Crystal record: CaHgGeSb2 (P-6m2)

The starting structure is that of CaGa2P2 (P6_3/mmc), with P replaced by Sb and Ga replaced by equal parts of Hg and Ge in one ordered arrangement.

Method
The geometry is from r2SCAN (VASP, 500 eV cutoff) under symmetry constraints. Values from PBEsol (VASP) and the machine-learned potential PET-OMAD-S follow a separate relaxation.

Computing times, on virtual CPUs of a shared Intel Xeon server
Method | k-points | One run
r2SCAN (VASP) | 8×8×2 | not given
r2SCAN (GPAW) | 8×8×2 | 13 min on 8 CPUs
PBEsol (VASP) | 8×8×2 | not given
r2SCAN+rVV10 (VASP) | 8×8×2 | not given
PET-OMAD-S | n/a | under 1 s on 1 CPU
One run is the wall time to compute the 10-atom cell from scratch, at fixed geometry with those k-points, plus any analysis of its bands, orbitals and charges, which differs between methods.

The density of states is a broadened average over interpolated bands, and can be 20% or more from the value at the Fermi level itself.

Structure
{"space_group": "P-6m2 (No. 187)", "abc_angstrom": [4.547, 4.547, 17.171], "angles": [90, 90, 120], "sites": [["Ca", "2g", 0, 0, 0.2594], ["Ge", "2i", 0.6667, 0.3333, 0.075], ["Sb", "2h", 0.3333, 0.6667, 0.1327], ["Sb", "2i", 0.6667, 0.3333, 0.3618], ["Hg", "2h", 0.3333, 0.6667, 0.4165]]}

Stability
At 0 K, PET-OMAD-S finds it unstable, with imaginary vibration in a supercell of 40 atoms (down to 45i cm⁻¹).

Properties
Property | Method and value
Formation energy (eV/atom) | r2SCAN gives −0.214, PBEsol gives −0.181, PET-OMAD-S gives −0.206
Volume per atom (Å³) | r2SCAN gives 30.75, PBEsol gives 29.79, PET-OMAD-S gives 29.30
Density of states at E_F (states/eV per atom) | r2SCAN gives 0.56, PBEsol gives 0.56

It has no band gap in r2SCAN.